Relaxed structures: Ga6AsSb5

In Ga6AsSb5, every Sb atom was replaced by P or Bi. Each began in the structure of Ga6AsSb5, and the atoms and the lattice relaxed within its symmetry.

Ga6AsSb5 (C222), relaxed in PBEsol (VASP):
{"group": "C222", "cell": {"a": 6.04, "b": 18.1, "c": 6.04}, "sites": [["As", "2d", 0, 0, 0.5], ["Ga", "4k", 0.25, 0.25, 0.243], ["Ga", "8l", 0.2402, 0.0794, 0.7377], ["Sb", "2b", 0, 0.5, 0], ["Sb", "4g", 0, 0.1634, 0], ["Sb", "4h", 0, 0.3339, 0.5]]}

Ga6AsP5 (C222), relaxed in r2SCAN (VASP):
{"group": "C222", "cell": {"a": 5.485, "b": 16.446, "c": 5.486}, "sites": [["As", "2d", 0, 0, 0.5], ["Ga", "4k", 0.25, 0.25, 0.253], ["Ga", "8l", 0.2452, 0.4147, 0.7557], ["P", "2b", 0, 0.5, 0], ["P", "4g", 0, 0.1681, 0], ["P", "4h", 0, 0.3329, 0.5]]}

Ga6AsBi5 (C222), relaxed in PBEsol (VASP):
{"group": "C222", "cell": {"a": 6.212, "b": 18.63, "c": 6.223}, "sites": [["As", "2d", 0, 0, 0.5], ["Bi", "2b", 0, 0.5, 0], ["Bi", "4g", 0, 0.1612, 0], ["Bi", "4h", 0, 0.3337, 0.5], ["Ga", "4k", 0.25, 0.25, 0.238], ["Ga", "8l", 0.2364, 0.0775, 0.7308]]}

Ga6AsBi5 (C222), held on the lattice of Ga6AsSb5, relaxed in r2SCAN (VASP):
{"group": "C222", "cell": {"a": 6.059, "b": 18.157, "c": 6.057}, "sites": [["As", "2d", 0, 0, 0.5], ["Bi", "2b", 0, 0.5, 0], ["Bi", "4g", 0, 0.1606, 0], ["Bi", "4h", 0, 0.333, 0.5], ["Ga", "4k", 0.25, 0.25, 0.2356], ["Ga", "8l", 0.2372, 0.0775, 0.7296]]}

Ga6AsBi5 (C222), held on the lattice of Ga6AsSb5, relaxed in PBEsol (VASP):
{"group": "C222", "cell": {"a": 6.041, "b": 18.098, "c": 6.041}, "sites": [["As", "2d", 0, 0, 0.5], ["Bi", "2b", 0, 0.5, 0], ["Bi", "4g", 0, 0.1598, 0], ["Bi", "4h", 0, 0.3323, 0.5], ["Ga", "4k", 0.25, 0.25, 0.2332], ["Ga", "8l", 0.2382, 0.0775, 0.7283]]}
